Crystal record: RhMn3Ag2 (Pm)

This crystal was derived from RhCo3Ag2 (Amm2; itself made from Co by substitution) by replacing Co by Mn.

The geometry is from PBEsol (420 eV cutoff) under symmetry constraints. Single-point runs followed with the hybrid HISS. Values from the hybrid HSE06 and r2SCAN follow a separate relaxation.

Computing times, on virtual CPUs of a shared AMD EPYC server
Method | k-points | One run
PBEsol | 8×9×9 | 3 min on 2 CPUs
r2SCAN | 8×9×9 | 2.8 min on 2 CPUs
HISS | 7×7×7 | 4.9 min on 8 CPUs
HSE06 | 7×7×7 | 4.2 min on 16 CPUs
PBEsol+DMFT (w2dynamics) | 8×8×8 | not given
One run is the wall time to compute the 6-atom cell from scratch, at fixed geometry with those k-points, plus any analysis of its bands, orbitals and charges, which differs between methods. DMFT's k-points and times are for primitive cells, which can have fewer atoms, and one run covers its bands and all the iterations of its loop.

The formation energy's elemental references include antiferromagnetic fcc Mn. HSE06 tends to make a metal's bands too wide and its moments too large, so a GGA is often nearer to measurement. HISS tends to make a metal's bands too wide and its moments too large, so a GGA is often nearer to measurement. HISS is a doubly range-separated hybrid on PBE, with exact exchange only at middle range. The density of states is a broadened average over interpolated bands, and can be 20% or more from the value at the Fermi level itself. Bulk RhMn3Ag2 was computed with one antiparallel order, which can lower its symmetry. At its relaxed geometry under PBEsol, the parallel order ends about 210 meV per magnetic atom higher, and no other order was tried.

The crystal is monoclinic (Pm). Its primitive cell in extended XYZ format, in Å:
6
Lattice="4.5094 0 0 0 4.093 2.4522 0 -4.0119 2.3139" pbc="T T T"
Mn 0 -1.439 0.837
Mn 0 1.249 0.847
Mn 2.255 0.184 4.663
Rh 0 -0.008 3.336
Ag 2.255 -1.221 2.273
Ag 2.255 1.478 2.342

The machine-learned potential PET-OMat-S relaxes the crystal into a higher symmetry, or very nearly so. In PBEsol it is unstable against its elements.

Method | Formation energy (eV/atom) | Spin moment per atom (μB) | Volume per atom (Å³) | Density of states at E_F (states/eV per atom)
PBEsol | 0.236 | 0.57 | 14.51 | 0.69
HSE06 | n/a | 0.74 | n/a | 0.39
r2SCAN | −0.071 | 0.67 | 15.60 | 0.55
HISS | n/a | 0.73 | n/a | 0.35

It has no band gap in PBEsol. It has none in HISS or HSE06 either. Dynamical mean-field theory (PBEsol+DMFT in w2dynamics; U = 6 eV and J = 0.76 eV on Mn d; U = 4.5 eV and J = 0.67 eV on Rh d) describes the paramagnet at 600 K. Such results depend on U and J. The paramagnet is a bad metal, in which d electrons of Mn scatter too strongly to form quasiparticles, so it has no mass enhancement. It has unscreened d moments of up to 3.7 μB.